Relaxed structures: HfSiO4

A uniaxial stress strained HfSiO4 along [110]. Positive strain is tensile. The atoms and the rest of the lattice relaxed, so that the only stress is the imposed one.

HfSiO4 (I41/amd), -1% uniaxial strain along [110], relaxed in r2SCAN:
{"group": "Fddd", "origin": 2, "cell": {"a": 5.979, "b": 9.215, "c": 9.364}, "sites": [["Hf", "8a", 0.125, 0.125, 0.125], ["O", "32h", 0.055, 0.2824, 0.9671], ["Si", "8b", 0.125, 0.125, 0.625]]}

HfSiO4 (I41/amd), -1% uniaxial strain along [110], relaxed in PBEsol:
{"group": "Fddd", "origin": 2, "cell": {"a": 5.974, "b": 9.215, "c": 9.365}, "sites": [["Hf", "8a", 0.125, 0.125, 0.125], ["O", "32h", 0.0568, 0.2823, 0.9673], ["Si", "8b", 0.125, 0.125, 0.625]]}

HfSiO4 (I41/amd), -2% uniaxial strain along [110], relaxed in r2SCAN:
{"group": "Fddd", "origin": 2, "cell": {"a": 5.987, "b": 9.122, "c": 9.42}, "sites": [["Hf", "8a", 0.125, 0.125, 0.125], ["O", "32h", 0.0549, 0.2821, 0.967], ["Si", "8b", 0.125, 0.125, 0.625]]}

HfSiO4 (I41/amd), -2% uniaxial strain along [110], relaxed in PBEsol:
{"group": "Fddd", "origin": 2, "cell": {"a": 5.981, "b": 9.122, "c": 9.422}, "sites": [["Hf", "8a", 0.125, 0.125, 0.125], ["O", "32h", 0.0567, 0.2821, 0.9671], ["Si", "8b", 0.125, 0.125, 0.625]]}

HfSiO4 (I41/amd), -3% uniaxial strain along [110], relaxed in r2SCAN:
{"group": "Fddd", "origin": 2, "cell": {"a": 5.994, "b": 9.029, "c": 9.477}, "sites": [["Hf", "8a", 0.125, 0.125, 0.125], ["O", "32h", 0.0548, 0.2818, 0.9668], ["Si", "8b", 0.125, 0.125, 0.625]]}

HfSiO4 (I41/amd), -3% uniaxial strain along [110], relaxed in PBEsol:
{"group": "Fddd", "origin": 2, "cell": {"a": 5.988, "b": 9.029, "c": 9.48}, "sites": [["Hf", "8a", 0.125, 0.125, 0.125], ["O", "32h", 0.0566, 0.2819, 0.967], ["Si", "8b", 0.125, 0.125, 0.625]]}

HfSiO4 (I41/amd), -3% uniaxial strain along [110], other dimensions held, relaxed in r2SCAN:
{"group": "Fddd", "origin": 2, "cell": {"a": 5.972, "b": 9.029, "c": 9.308}, "sites": [["Hf", "8a", 0.125, 0.125, 0.125], ["O", "32h", 0.0546, 0.2817, 0.9675], ["Si", "8b", 0.125, 0.125, 0.625]]}

HfSiO4 (I41/amd), -3% uniaxial strain along [110], other dimensions held, relaxed in PBEsol:
{"group": "Fddd", "origin": 2, "cell": {"a": 5.966, "b": 9.029, "c": 9.308}, "sites": [["Hf", "8a", 0.125, 0.125, 0.125], ["O", "32h", 0.0563, 0.2817, 0.9676], ["Si", "8b", 0.125, 0.125, 0.625]]}
